Relaxed structures: Mg2PN3

Biaxial strain was applied to Mg2PN3 in the (100) plane. Positive strain is tensile. The atoms and the rest of the lattice relaxed, so that the only stress is the imposed one.

Mg2PN3 (Cmc21), relaxed in r2SCAN+D4:
{"group": "Cmc2_1", "cell": {"a": 9.694, "b": 5.637, "c": 4.692}, "sites": [["Mg", "8b", 0.1634, 0.1662, 0.4988], ["N", "4a", 0, 0.3898, 0.3762], ["N", "8b", 0.1407, 0.1965, 0.9493], ["P", "4a", 0, 0.3378, 0.0213]]}

Mg2PN3 (Cmc21), +2% biaxial strain in the (100) plane, relaxed in r2SCAN+D4:
{"group": "Cmc2_1", "cell": {"a": 9.574, "b": 5.749, "c": 4.786}, "sites": [["Mg", "8b", 0.1628, 0.1637, 0.5044], ["N", "4a", 0, 0.3929, 0.3706], ["N", "8b", 0.1411, 0.1958, 0.9474], ["P", "4a", 0, 0.3389, 0.0194]]}
